Computed properties of FeGa2 (Fddd)

This crystal was derived from FeAl2 (Fddd) by replacing Al by Ga.

The geometry is from PBEsol (VASP, 450 eV cutoff) under symmetry constraints. Single-point runs followed with the hybrid HSE06 (VASP) and r2SCAN (GPAW). Values from the machine-learned potential PET-OMat-S follow a separate relaxation.

Computing times, on virtual CPUs of a shared Intel Xeon server
Method | k-points | One run
PBEsol (VASP) | 11×11×11 | not given
r2SCAN (GPAW) | 11×11×11 | 3 min on 6 CPUs
LMBJ (VASP) | 11×11×11 | not given
PBE0 (VASP) | 6×6×6 | not given
HSE06 (VASP) | 6×6×6 | not given
PET-OMat-S | n/a | under 1 s on 1 CPU
PBEsol+DMFT (w2dynamics) | 8×8×8 | not given
One run is the wall time to compute the 6-atom cell from scratch, at fixed geometry with those k-points, plus any analysis of its bands, orbitals and charges, which differs between methods. DMFT's k-points and times are for primitive cells, which can have fewer atoms, and one run covers its bands and all the iterations of its loop.

The properties listed below are for a state with no moment on Fe. A review of the runs doubts the band gap from PBE0 (VASP), as the step to a band edge, which was taken from another method's bands, may not hold here.

The crystal is orthorhombic (Fddd). Its primitive cell in extended XYZ format, in Å:
6
Lattice="0 3.9454 4.1994 2.3042 0 4.1994 2.3042 3.9454 0" pbc="T T T"
Ga 1.152 0.599 2.1
Ga 2.304 1.374 4.199
Ga 1.152 3.346 2.1
Ga 2.304 6.517 4.199
Fe 3.456 5.918 6.299
Fe 2.304 3.945 4.199

Property | Method and value
Band gap (eV) | PBEsol gives 0.09, HSE06 gives 0.67, r2SCAN gives 0.35
Formation energy (eV/atom) | PBEsol gives −0.174, PET-OMat-S gives −0.068
Volume per atom (Å³) | PBEsol gives 12.73, PET-OMat-S gives 13.56
Bulk modulus (GPa) | PET-OMat-S gives 119
Harmonic-mean electron mass (m_e) | r2SCAN gives 4.504
Harmonic-mean hole mass (m_e) | r2SCAN gives 0.24

PBE0 typically makes a semiconductor's gap 0.5 eV too wide. The hybrid PBE0 in the program VASP disagrees on the band gap, giving 1.22 eV. Dynamical mean-field theory (PBEsol+DMFT in w2dynamics; U = 6.6 eV and J = 0.82 eV on Fe d) describes the paramagnet at 600 K. Such results depend on U and J. The paramagnet is a semimetal, or has a gap too narrow to survive at this temperature. It has no large unscreened d moment.

At 0 K, PET-OMat-S finds no imaginary vibration in a supercell of 48 atoms.